Relaxed structures: MgZnO2

A uniaxial stress strained MgZnO2 along [11-20]. Positive strain is tensile. The atoms and the rest of the lattice relaxed, so that the only stress is the imposed one.

MgZnO2 (P3m1), -3% uniaxial strain along [11-20], relaxed in PBEsol (VASP):
{"group": "Cm", "cell": {"a": 5.726, "b": 3.169, "c": 5.179, "beta": 90.07}, "sites": [["Mg", "2a", 0.4979, 0.5, 0.4955], ["O", "2a", 0.1706, 0.5, 0.384], ["O", "2a", 0.4955, 0.5, 0.8785], ["Zn", "2a", 0.1693, 0.5, 0.0026]]}

MgZnO2 (P3m1), -1.5% uniaxial strain along [11-20], relaxed in PBEsol (VASP):
{"group": "Cm", "cell": {"a": 5.693, "b": 3.218, "c": 5.156, "beta": 90.03}, "sites": [["Mg", "2a", 0.4989, 0.5, 0.4944], ["O", "2a", 0.1687, 0.5, 0.3851], ["O", "2a", 0.4977, 0.5, 0.8797], ["Zn", "2a", 0.168, 0.5, 0.0014]]}

MgZnO2 (P3m1), +1.5% uniaxial strain along [11-20], relaxed in PBEsol (VASP):
{"group": "Cm", "cell": {"a": 5.625, "b": 3.316, "c": 5.102, "beta": 90.03}, "sites": [["Mg", "2a", 0.4989, 0.5, 0.492], ["O", "2a", 0.3355, 0, 0.3874], ["O", "2a", 0.4977, 0.5, 0.8824], ["Zn", "2a", 0.3346, 0, 0.9987]]}

MgZnO2 (P3m1), +3% uniaxial strain along [11-20], relaxed in PBEsol (VASP):
{"group": "Cm", "cell": {"a": 5.591, "b": 3.365, "c": 5.072, "beta": 90.06}, "sites": [["Mg", "2a", 0.4979, 0.5, 0.4907], ["O", "2a", 0.3377, 0, 0.3888], ["O", "2a", 0.4952, 0.5, 0.8839], ["Zn", "2a", 0.3359, 0, 0.9972]]}

MgZnO2 (P3m1), +3% uniaxial strain along [11-20], other dimensions held, relaxed in PBEsol (VASP):
{"group": "Cm", "cell": {"a": 5.659, "b": 3.365, "c": 5.13, "beta": 90.0}, "sites": [["Mg", "2a", 0.4985, 0.5, 0.5085], ["O", "2a", 0.3363, 0, 0.6125], ["O", "2a", 0.4969, 0.5, 0.1168], ["Zn", "2a", 0.335, 0, 0.0016]]}
